Relaxed structures: Li2ZnGeSe4

In Li2ZnGeSe4, one Se atom in 16 (site 3 of 4) was replaced by S, Br or Sb. All runs used one cell of 32 atoms, in which the atoms and the lattice relaxed.

Li2ZnGeSe4 (Pc), relaxed in HSE06:
{"group": "Pc", "cell": {"a": 6.6, "b": 6.907, "c": 10.566, "beta": 128.45}, "sites": [["Ge", "2a", 0.4829, 0.1772, 0.503], ["Li", "2a", 0.2382, 0.3286, 0.758], ["Li", "2a", 0.9872, 0.154, 0.0013], ["Se", "2a", 0.1223, 0.1889, 0.501], ["Se", "2a", 0.3693, 0.324, 0.2652], ["Se", "2a", 0.6039, 0.1462, 0.0071], ["Se", "2a", 0.8328, 0.3377, 0.7377], ["Zn", "2a", 0.7294, 0.3199, 0.2499]]}

Li2ZnGeSe4 (Pc), relaxed in r2SCAN+rVV10:
{"group": "Pc", "cell": {"a": 6.557, "b": 6.848, "c": 10.49, "beta": 128.48}, "sites": [["Ge", "2a", 0.4825, 0.1767, 0.5029], ["Li", "2a", 0.2384, 0.3287, 0.7586], ["Li", "2a", 0.9871, 0.1554, 0.0007], ["Se", "2a", 0.1202, 0.1895, 0.5011], ["Se", "2a", 0.3684, 0.3246, 0.2636], ["Se", "2a", 0.6056, 0.1488, 0.0075], ["Se", "2a", 0.835, 0.3387, 0.7389], ["Zn", "2a", 0.7288, 0.3201, 0.25]]}

S substituting for Se (site 3 of 4) in Li2ZnGeSe4 (Pc), 1 in 16, relaxed in HSE06:
32
Lattice="6.5882 6.8748 0.0161 -6.5817 6.8686 -0.0003 -6.5664 0.0064 8.2455" pbc="T T T"
Se 2.62 4.623 1.947
Se -3.978 4.685 1.935
Li -3.208 9.051 1.905
Li -3.147 2.283 1.998
Se -0.606 2.308 2.146
Zn 0.141 4.676 2.066
Zn 0.132 11.549 2.076
Se -0.646 9.196 2.174
Se -4.087 1.315 4.125
Li -3.199 5.815 4.142
Se -7.216 5.86 4.076
Se -0.635 5.863 4.076
Ge -6.441 8.09 4.109
Ge 0.135 8.094 4.112
Se -4.077 8.189 4.121
Li -3.19 12.69 4.11
Li -6.439 4.617 6.135
Se -7.27 9.102 6.071
Se -0.658 9.095 6.094
Li -6.446 11.489 6.135
Zn -3.166 2.152 6.244
Zn -3.132 9.092 6.204
Se -3.904 4.531 6.314
Se -3.908 11.457 6.296
Li -6.331 1.06 8.234
Se -7.37 5.61 8.241
Ge -9.733 5.703 8.214
Ge -3.138 5.668 8.24
S -10.45 7.826 8.153
Se -3.916 7.898 8.208
Li -6.464 7.96 8.25
Se -7.353 12.473 8.248

S substituting for Se (site 3 of 4) in Li2ZnGeSe4 (Pc), 1 in 16, relaxed in PBEsol:
32
Lattice="6.5334 6.8112 0.0199 -6.5291 6.807 -0.0001 -6.5105 0.0098 8.1935" pbc="T T T"
Li 0.086 7.888 0.017
Se -3.954 4.641 1.946
Li -3.186 8.967 1.878
Li -3.119 2.268 1.973
Se 2.593 4.571 1.963
Se -0.604 2.3 2.117
Zn 0.147 4.634 2.055
Zn 0.134 11.449 2.066
Se -0.655 9.132 2.154
Se -7.167 5.783 4.045
Se -0.643 5.784 4.043
Se -4.03 1.326 4.098
Li -3.185 5.766 4.129
Ge -6.388 8.017 4.087
Ge 0.132 8.021 4.092
Se -4.017 8.139 4.096
Li -3.174 12.58 4.094
Li -6.384 4.572 6.087
Se -7.219 9.029 6.054
Se -0.66 9.014 6.084
Li -6.392 11.387 6.089
Zn -3.134 2.131 6.206
Zn -3.101 9.007 6.171
Se -3.88 11.337 6.245
Se -3.876 4.475 6.266
S -10.368 7.778 8.09
Li -6.274 1.056 8.192
Se -7.278 5.547 8.189
Ge -3.112 5.621 8.195
Ge -9.648 5.65 8.162
Se -3.898 7.854 8.153
Se -7.268 12.352 8.199

S substituting for Se (site 3 of 4) in Li2ZnGeSe4 (Pc), 1 in 16, relaxed in r2SCAN:
32
Lattice="6.5803 6.8537 0.0158 -6.574 6.8477 0.0008 -6.5594 0.0069 8.2381" pbc="T T T"
Se 2.605 4.612 1.949
Se -3.985 4.676 1.937
Li -3.203 9.027 1.904
Li -3.144 2.281 1.995
Se -0.605 2.31 2.142
Zn 0.143 4.661 2.063
Zn 0.134 11.515 2.074
Se -0.646 9.178 2.171
Se -4.077 1.32 4.128
Se -7.206 5.831 4.065
Li -3.196 5.793 4.142
Se -0.633 5.834 4.063
Ge -6.434 8.064 4.106
Ge 0.135 8.069 4.108
Se -4.066 8.174 4.125
Li -3.187 12.647 4.109
Li -6.432 4.6 6.129
Se -7.273 9.072 6.069
Se -0.669 9.064 6.091
Li -6.439 11.451 6.13
Zn -3.161 2.145 6.238
Zn -3.127 9.064 6.199
Se -3.9 4.507 6.308
Se -3.904 11.412 6.289
S -10.435 7.813 8.137
Li -6.325 1.063 8.229
Se -7.355 5.585 8.241
Ge -9.721 5.686 8.206
Ge -3.135 5.652 8.233
Li -6.458 7.942 8.245
Se -3.91 7.885 8.192
Se -7.339 12.428 8.249

S substituting for Se (site 3 of 4) in Li2ZnGeSe4 (Pc), 1 in 16, relaxed in r2SCAN+rVV10:
32
Lattice="6.5451 6.8171 0.0166 -6.5392 6.8115 0.0004 -6.5236 0.0074 8.1832" pbc="T T T"
Li 0.096 7.898 0.009
Se -3.959 4.642 1.934
Se 2.598 4.579 1.947
Li -3.186 8.976 1.888
Li -3.123 2.267 1.979
Zn 0.145 4.634 2.05
Se -0.606 2.294 2.117
Se -0.652 9.127 2.149
Zn 0.135 11.452 2.061
Se -7.177 5.793 4.044
Se -0.64 5.795 4.042
Se -4.048 1.31 4.093
Li -3.182 5.758 4.117
Ge -6.398 8.019 4.079
Ge 0.134 8.023 4.082
Se -4.035 8.126 4.091
Li -3.173 12.579 4.083
Se -7.229 9.032 6.037
Li -6.395 4.577 6.086
Se -0.66 9.022 6.063
Li -6.401 11.393 6.087
Zn -3.142 2.136 6.196
Zn -3.108 9.018 6.159
Se -3.888 11.354 6.239
Se -3.885 4.487 6.259
S -10.387 7.778 8.088
Se -3.9 7.852 8.144
Li -6.29 1.063 8.176
Se -7.306 5.561 8.179
Ge -3.117 5.627 8.18
Ge -9.667 5.658 8.152
Se -7.291 12.37 8.187

Br substituting for Se (site 3 of 4) in Li2ZnGeSe4 (Pc), 1 in 16, spin-polarized, relaxed in HSE06:
32
Lattice="6.555 7.029 0.0056 -6.6331 7.104 -0.0313 -6.5625 0.0217 8.2126" pbc="T T T"
Li 0.018 1.176 0.004
Ge -3.184 5.643 -0.019
Se -0.777 5.596 -0.011
Li 0.038 8.02 -0.012
Se -0.819 12.842 -0.016
Li -3.188 2.277 2.009
Se -4.018 4.664 2.01
Se 2.64 4.839 1.967
Li -3.231 9.556 1.999
Zn 0.168 4.789 2.078
Se -0.675 9.418 2.12
Zn 0.074 11.82 2.056
Se -0.646 2.415 2.202
Li -3.197 6.029 4.012
Se -0.64 6.047 4.05
Se -7.274 6.078 4.028
Se -4.148 8.369 4.014
Se -4.086 1.286 4.138
Ge -6.516 8.323 4.059
Ge 0.096 8.297 4.066
Li -3.269 13.038 4.172
Zn -3.131 2.523 6.008
Li -6.45 4.745 6.043
Se -0.725 9.351 6.002
Se -7.314 9.338 6.052
Zn -3.201 9.257 6.094
Li -6.508 11.784 6.071
Se -3.895 4.829 6.197
Se -3.982 11.592 6.208
Se -3.929 8.073 8.138
Br -10.647 8.564 8.092
Ge -3.12 5.854 8.194

Br substituting for Se (site 3 of 4) in Li2ZnGeSe4 (Pc), 1 in 16, spin-polarized, relaxed in PBEsol:
32
Lattice="6.5082 6.9545 0.0067 -6.5788 7.0222 -0.0349 -6.5091 0.0167 8.1549" pbc="T T T"
Li 0.004 1.156 0.014
Se -0.745 5.514 -0.012
Ge -3.167 5.612 -0.006
Li 0.045 7.922 -0.002
Se -0.777 12.679 -0.017
Li -3.154 2.273 1.976
Se -4.004 4.625 2.037
Se 2.624 4.772 1.979
Li -3.208 9.425 1.952
Zn 0.075 11.688 2.05
Zn 0.186 4.747 2.065
Se -0.676 9.327 2.084
Se -0.637 2.414 2.175
Se -7.239 5.985 3.992
Li -3.168 5.962 4.004
Se -0.638 5.956 4.016
Ge -6.46 8.227 4.031
Ge 0.1 8.21 4.037
Se -4.085 8.287 3.985
Se -4.026 1.277 4.091
Li -3.258 12.881 4.156
Zn -3.086 2.491 5.943
Li -6.395 4.694 5.982
Se -7.254 9.235 6.038
Zn -3.162 9.163 6.049
Se -0.718 9.26 5.984
Li -6.458 11.646 6.011
Se -3.87 4.758 6.143
Se -3.963 11.459 6.158
Br -10.554 8.415 7.996
Ge -3.085 5.788 8.143
Se -3.898 8.012 8.071

Br substituting for Se (site 3 of 4) in Li2ZnGeSe4 (Pc), 1 in 16, spin-polarized, relaxed in r2SCAN:
32
Lattice="6.547 7.0032 0.0067 -6.626 7.0789 -0.0314 -6.5542 0.0226 8.2011" pbc="T T T"
Li 0.016 1.173 0.008
Se -0.769 5.564 -0.005
Li 0.039 7.993 -0.008
Se -0.811 12.785 -0.008
Li -3.183 2.278 2.005
Se -4.027 4.658 2.01
Se 2.627 4.824 1.969
Li -3.227 9.519 1.993
Zn 0.173 4.772 2.075
Se -0.675 9.393 2.113
Zn 0.074 11.777 2.055
Se -0.644 2.418 2.2
Se -7.266 6.045 4.015
Li -3.19 6.007 4.008
Se -0.636 6.014 4.035
Se -4.139 8.347 4.017
Se -4.075 1.288 4.139
Ge -6.509 8.292 4.055
Ge 0.095 8.267 4.06
Li -3.268 12.985 4.171
Zn -3.123 2.518 5.993
Li -6.439 4.724 6.031
Se -0.736 9.314 5.997
Zn -3.196 9.226 6.085
Se -7.319 9.3 6.051
Li -6.504 11.737 6.061
Se -3.888 4.807 6.183
Se -3.981 11.543 6.2
Se -3.921 8.057 8.119
Br -10.638 8.54 8.073
Ge -9.733 5.652 8.181
Ge -3.113 5.835 8.184

Br substituting for Se (site 3 of 4) in Li2ZnGeSe4 (Pc), 1 in 16, spin-polarized, relaxed in r2SCAN+rVV10:
32
Lattice="6.5114 6.962 0.0082 -6.5931 7.0401 -0.0324 -6.5184 0.0241 8.1416" pbc="T T T"
Li 0.01 1.169 0.01
Se -0.759 5.535 -0.012
Ge -3.164 5.611 -0.017
Li 0.036 7.945 -0.005
Se -0.799 12.719 -0.015
Li -3.166 2.267 1.986
Se -4.002 4.629 2.008
Se 2.621 4.788 1.968
Li -3.208 9.46 1.97
Zn 0.072 11.708 2.041
Zn 0.175 4.742 2.063
Se -0.679 9.335 2.086
Se -0.649 2.403 2.179
Se -7.24 6.003 3.992
Li -3.174 5.975 3.98
Se -0.644 5.971 4.014
Ge -6.476 8.242 4.028
Ge 0.095 8.217 4.032
Se -4.111 8.298 3.978
Se -4.045 1.273 4.101
Li -3.257 12.908 4.146
Zn -3.101 2.506 5.946
Li -6.4 4.701 5.981
Zn -3.177 9.18 6.041
Se -7.275 9.253 6.023
Se -0.727 9.273 5.964
Li -6.473 11.672 6.013
Se -3.873 4.785 6.13
Se -3.971 11.485 6.151
Br -10.593 8.492 8.014
Ge -3.095 5.807 8.127
Se -3.911 8.021 8.066

Sb substituting for Se (site 3 of 4) in Li2ZnGeSe4 (Pc), 1 in 16, spin-polarized, relaxed in HSE06:
32
Lattice="6.609 7.002 -0.0597 -6.6311 7.0236 0.0008 -6.6499 -0.0248 8.305" pbc="T T T"
Li -0.378 1.109 0.109
Se -3.981 4.634 1.915
Se 2.592 4.793 1.876
Li -3.236 2.248 2.035
Zn 0.115 4.782 2.046
Zn 0.168 11.764 2.017
Se -0.615 9.366 2.129
Li -3.108 9.561 2.249
Se -0.711 2.434 2.261
Li -3.209 5.892 4.036
Se -7.272 6.008 4.053
Se -0.64 6 4.053
Ge -6.502 8.25 4.109
Ge 0.136 8.234 4.083
Se -4.128 8.253 4.077
Li -3.241 12.939 4.115
Se -4.109 1.285 4.159
Se -0.704 9.278 6.029
Li -6.502 4.702 6.125
Zn -3.196 9.198 6.143
Se -7.261 9.261 6.097
Li -6.489 11.691 6.098
Zn -3.105 2.297 6.206
Se -3.94 4.659 6.215
Se -3.949 11.551 6.235
Ge -3.201 5.716 8.186
Se -3.924 7.973 8.168
Sb -10.849 8.09 8.214
Se -7.465 12.641 8.242
Se -7.456 5.621 8.271
Ge -9.843 5.703 8.254
Li -6.531 8.003 8.258

Sb substituting for Se (site 3 of 4) in Li2ZnGeSe4 (Pc), 1 in 16, spin-polarized, relaxed in PBEsol:
32
Lattice="6.5469 6.9554 -0.0693 -6.5514 6.9603 -0.0035 -6.5823 -0.0414 8.2388" pbc="T T T"
Li 0.153 7.958 -0.029
Li -0.514 1.099 0.123
Se -3.927 4.587 1.911
Se 2.559 4.739 1.856
Li -3.211 2.22 2.019
Zn 0.117 4.76 2.017
Zn 0.199 11.673 1.994
Se -0.571 9.308 2.09
Li -3.049 9.456 2.17
Se -0.722 2.455 2.254
Li -3.17 5.839 3.994
Se -7.201 5.935 4.002
Se -0.631 5.937 4.011
Se -4.043 8.19 4.026
Ge 0.167 8.166 4.05
Se -4.011 1.259 4.145
Ge -6.425 8.18 4.082
Li -3.203 12.799 4.07
Se -0.665 9.228 5.998
Li -6.409 11.564 6.017
Se -3.888 4.588 6.121
Li -6.42 4.677 6.055
Zn -3.126 9.12 6.072
Se -7.183 9.165 6.093
Zn -3.079 2.25 6.199
Se -3.9 11.431 6.155
Ge -3.15 5.64 8.097
Se -3.845 7.915 8.078
Sb -10.832 8.037 8.15
Se -7.361 5.56 8.193
Ge -9.759 5.674 8.179
Se -7.327 12.498 8.157

Sb substituting for Se (site 3 of 4) in Li2ZnGeSe4 (Pc), 1 in 16, spin-polarized, relaxed in r2SCAN:
32
Lattice="6.6006 6.9805 -0.0646 -6.6212 7.0006 0.0008 -6.6438 -0.0284 8.3001" pbc="T T T"
Li -0.395 1.111 0.106
Se -3.987 4.62 1.914
Se 2.577 4.779 1.871
Li -3.231 2.242 2.036
Zn 0.117 4.767 2.04
Zn 0.172 11.725 2.01
Se -0.608 9.344 2.12
Li -3.102 9.527 2.241
Se -0.712 2.439 2.261
Li -3.203 5.867 4.03
Se -7.262 5.977 4.038
Se -0.636 5.97 4.038
Ge -6.493 8.222 4.106
Se -4.117 8.232 4.082
Ge 0.139 8.206 4.076
Li -3.237 12.887 4.108
Se -4.096 1.287 4.169
Se -0.714 9.25 6.02
Li -6.491 4.688 6.115
Se -7.266 9.221 6.097
Zn -3.19 9.169 6.136
Li -6.484 11.644 6.088
Zn -3.105 2.282 6.214
Se -3.932 4.633 6.2
Se -3.947 11.504 6.225
Ge -9.834 5.688 8.247
Ge -3.197 5.693 8.173
Se -3.912 7.956 8.151
Sb -10.839 8.078 8.211
Se -7.449 12.584 8.238
Se -7.443 5.589 8.27
Li -6.519 7.976 8.255

Sb substituting for Se (site 3 of 4) in Li2ZnGeSe4 (Pc), 1 in 16, spin-polarized, relaxed in r2SCAN+rVV10:
32
Lattice="6.5672 6.948 -0.0674 -6.5859 6.9663 -0.0023 -6.6094 -0.0329 8.2335" pbc="T T T"
Li -0.418 1.11 0.106
Se -3.958 4.587 1.904
Se 2.567 4.746 1.86
Li -3.218 2.222 2.021
Zn 0.117 4.744 2.023
Zn 0.177 11.667 1.989
Se -0.599 9.294 2.089
Se -0.722 2.432 2.243
Li -3.074 9.474 2.205
Li -3.186 5.834 3.993
Se -7.234 5.942 4.007
Se -0.642 5.938 4.013
Se -4.086 8.183 4.031
Ge 0.145 8.164 4.044
Se -4.061 1.267 4.14
Ge -6.458 8.179 4.073
Li -3.221 12.814 4.068
Se -0.702 9.219 5.979
Li -6.446 11.586 6.028
Se -3.916 4.606 6.131
Li -6.452 4.669 6.058
Zn -3.168 9.125 6.078
Se -7.217 9.181 6.064
Zn -3.081 2.27 6.176
Se -3.931 11.448 6.157
Ge -3.18 5.661 8.101
Se -3.897 7.918 8.084
Se -7.397 5.565 8.193
Ge -9.785 5.665 8.178
Li -6.48 7.932 8.191
Sb -10.811 8.041 8.152
Se -7.401 12.522 8.158
